Relaxed structures: Ga2Al3N3P2

In Ga2Al3N3P2, every Ga atom was replaced by B or In. Each began in the structure of Ga2Al3N3P2, and the atoms and the lattice relaxed within its symmetry.

Ga2Al3N3P2 (R3m), relaxed in optPBE-vdW (VASP):
{"group": "R3m", "cell": {"a": 3.435, "c": 43.057}, "sites": [["Al", "3a", 0, 0, 0.2005], ["Al", "3a", 0, 0, 0.5909], ["Al", "3a", 0, 0, 0.8101], ["Ga", "3a", 0, 0, 0.0041], ["Ga", "3a", 0, 0, 0.3972], ["N", "3a", 0, 0, 0.0499], ["N", "3a", 0, 0, 0.2449], ["N", "3a", 0, 0, 0.8546], ["P", "3a", 0, 0, 0.4522], ["P", "3a", 0, 0, 0.6459]]}

Ga2Al3N3P2 (R3m), relaxed in LDA (CP2K):
{"group": "R3m", "cell": {"a": 3.361, "c": 42.427}, "sites": [["Al", "3a", 0, 0, 0.2004], ["Al", "3a", 0, 0, 0.5906], ["Al", "3a", 0, 0, 0.8104], ["Ga", "3a", 0, 0, 0.0044], ["Ga", "3a", 0, 0, 0.3971], ["N", "3a", 0, 0, 0.05], ["N", "3a", 0, 0, 0.2448], ["N", "3a", 0, 0, 0.8547], ["P", "3a", 0, 0, 0.4518], ["P", "3a", 0, 0, 0.6457]]}

B2Al3N3P2 (R3m), unstable to distortion according to a learned potential, relaxed in optPBE-vdW (VASP):
{"group": "R3m", "cell": {"a": 3.164, "c": 40.322}, "sites": [["Al", "3a", 0, 0, 0.1944], ["Al", "3a", 0, 0, 0.4027], ["Al", "3a", 0, 0, 0.7988], ["B", "3a", 0, 0, 0.607], ["B", "3a", 0, 0, 0.9922], ["N", "3a", 0, 0, 0.1477], ["N", "3a", 0, 0, 0.7518], ["N", "3a", 0, 0, 0.9529], ["P", "3a", 0, 0, 0.3435], ["P", "3a", 0, 0, 0.5589]]}

B2Al3N3P2 (R3m), unstable to distortion according to a learned potential, relaxed in r2SCAN+SOC (our DFT code):
{"group": "R3m", "cell": {"a": 3.138, "c": 40.085}, "sites": [["Al", "3a", 0, 0, 0.2012], ["Al", "3a", 0, 0, 0.5972], ["Al", "3a", 0, 0, 0.8057], ["B", "3a", 0, 0, 0.0078], ["B", "3a", 0, 0, 0.3929], ["N", "3a", 0, 0, 0.0471], ["N", "3a", 0, 0, 0.2481], ["N", "3a", 0, 0, 0.8524], ["P", "3a", 0, 0, 0.4412], ["P", "3a", 0, 0, 0.6564]]}

B2Al3N3P2 (R3m), unstable to distortion according to a learned potential, relaxed in HSE06 (our DFT code):
{"group": "R3m", "cell": {"a": 3.123, "c": 40.079}, "sites": [["Al", "3a", 0, 0, 0.1942], ["Al", "3a", 0, 0, 0.4028], ["Al", "3a", 0, 0, 0.7988], ["B", "3a", 0, 0, 0.6074], ["B", "3a", 0, 0, 0.992], ["N", "3a", 0, 0, 0.1476], ["N", "3a", 0, 0, 0.7518], ["N", "3a", 0, 0, 0.9529], ["P", "3a", 0, 0, 0.3435], ["P", "3a", 0, 0, 0.559]]}

In2Al3N3P2 (R3m), relaxed in optPBE-vdW (VASP):
{"group": "R3m", "cell": {"a": 3.552, "c": 45.196}, "sites": [["Al", "3a", 0, 0, 0.2003], ["Al", "3a", 0, 0, 0.5874], ["Al", "3a", 0, 0, 0.8131], ["In", "3a", 0, 0, 0.0027], ["In", "3a", 0, 0, 0.401], ["N", "3a", 0, 0, 0.0504], ["N", "3a", 0, 0, 0.2425], ["N", "3a", 0, 0, 0.8553], ["P", "3a", 0, 0, 0.4578], ["P", "3a", 0, 0, 0.6396]]}

In2Al3N3P2 (R3m), relaxed in r2SCAN+SOC (our DFT code):
{"group": "R3m", "cell": {"a": 3.517, "c": 44.724}, "sites": [["Al", "3a", 0, 0, 0.2004], ["Al", "3a", 0, 0, 0.5875], ["Al", "3a", 0, 0, 0.813], ["In", "3a", 0, 0, 0.0028], ["In", "3a", 0, 0, 0.4008], ["N", "3a", 0, 0, 0.0504], ["N", "3a", 0, 0, 0.2425], ["N", "3a", 0, 0, 0.8554], ["P", "3a", 0, 0, 0.4574], ["P", "3a", 0, 0, 0.6399]]}

In2Al3N3P2 (R3m), relaxed in HSE06 (our DFT code):
{"group": "R3m", "cell": {"a": 3.51, "c": 44.678}, "sites": [["Al", "3a", 0, 0, 0.1869], ["Al", "3a", 0, 0, 0.4126], ["Al", "3a", 0, 0, 0.7997], ["In", "3a", 0, 0, 0.5993], ["In", "3a", 0, 0, 0.9972], ["N", "3a", 0, 0, 0.1445], ["N", "3a", 0, 0, 0.7575], ["N", "3a", 0, 0, 0.9496], ["P", "3a", 0, 0, 0.3601], ["P", "3a", 0, 0, 0.5427]]}

In2Al3N3P2 (R3m), relaxed in LDA (CP2K):
{"group": "R3m", "cell": {"a": 3.48, "c": 44.447}, "sites": [["Al", "3a", 0, 0, 0.2001], ["Al", "3a", 0, 0, 0.5871], ["Al", "3a", 0, 0, 0.8132], ["In", "3a", 0, 0, 0.003], ["In", "3a", 0, 0, 0.4012], ["N", "3a", 0, 0, 0.0505], ["N", "3a", 0, 0, 0.2424], ["N", "3a", 0, 0, 0.8555], ["P", "3a", 0, 0, 0.4575], ["P", "3a", 0, 0, 0.6396]]}

In2Al3N3P2 (R3m), held on the lattice of Ga2Al3N3P2, relaxed in optPBE-vdW (VASP):
{"group": "R3m", "cell": {"a": 3.435, "c": 43.057}, "sites": [["Al", "3a", 0, 0, 0.1866], ["Al", "3a", 0, 0, 0.4136], ["Al", "3a", 0, 0, 0.8002], ["In", "3a", 0, 0, 0.5987], ["In", "3a", 0, 0, 0.9974], ["N", "3a", 0, 0, 0.1436], ["N", "3a", 0, 0, 0.7571], ["N", "3a", 0, 0, 0.9492], ["P", "3a", 0, 0, 0.3613], ["P", "3a", 0, 0, 0.5424]]}

In2Al3N3P2 (R3m), held on the lattice of Ga2Al3N3P2, relaxed in r2SCAN+SOC (our DFT code):
{"group": "R3m", "cell": {"a": 3.399, "c": 42.599}, "sites": [["Al", "3a", 0, 0, 0.1866], ["Al", "3a", 0, 0, 0.4135], ["Al", "3a", 0, 0, 0.8001], ["In", "3a", 0, 0, 0.5989], ["In", "3a", 0, 0, 0.9973], ["N", "3a", 0, 0, 0.1436], ["N", "3a", 0, 0, 0.757], ["N", "3a", 0, 0, 0.9492], ["P", "3a", 0, 0, 0.3611], ["P", "3a", 0, 0, 0.5427]]}

In2Al3N3P2 (R3m), held on the lattice of Ga2Al3N3P2, relaxed in HSE06 (our DFT code):
{"group": "R3m", "cell": {"a": 3.397, "c": 42.58}, "sites": [["Al", "3a", 0, 0, 0.1865], ["Al", "3a", 0, 0, 0.4136], ["Al", "3a", 0, 0, 0.8001], ["In", "3a", 0, 0, 0.599], ["In", "3a", 0, 0, 0.9973], ["N", "3a", 0, 0, 0.1435], ["N", "3a", 0, 0, 0.757], ["N", "3a", 0, 0, 0.9492], ["P", "3a", 0, 0, 0.3611], ["P", "3a", 0, 0, 0.5427]]}
